Relaxed structures: SnZnSSe

In SnZnSSe at 4 GPa, every Zn atom was replaced by Be, Mg or Cd. Each began in the structure of SnZnSSe, and the atoms and the lattice relaxed at 4 GPa within its symmetry.

SnBeSSe (P-6m2), at 4 GPa, relaxed in rev-vdW-DF2 (VASP):
{"group": "P-6m2", "cell": {"a": 3.522, "c": 16.605}, "sites": [["Be", "2i", "2/3", "1/3", 0.3902], ["S", "2g", 0, 0, 0.3933], ["Se", "2h", "1/3", "2/3", 0.2169], ["Sn", "2g", 0, 0, 0.1142]]}

SnMgSSe (P-6m2), at 4 GPa, relaxed in rev-vdW-DF2 (VASP):
{"group": "P-6m2", "cell": {"a": 3.739, "c": 14.712}, "sites": [["Mg", "2i", "2/3", "1/3", 0.3475], ["S", "2g", 0, 0, 0.4269], ["Se", "2h", "1/3", "2/3", 0.2346], ["Sn", "2g", 0, 0, 0.1021]]}

SnCdSSe (P-6m2), at 4 GPa, relaxed in rev-vdW-DF2 (VASP):
{"group": "P-6m2", "cell": {"a": 3.86, "c": 14.956}, "sites": [["Cd", "2i", "2/3", "1/3", 0.3421], ["S", "2g", 0, 0, 0.4275], ["Se", "2h", "1/3", "2/3", 0.2225], ["Sn", "2g", 0, 0, 0.1018]]}
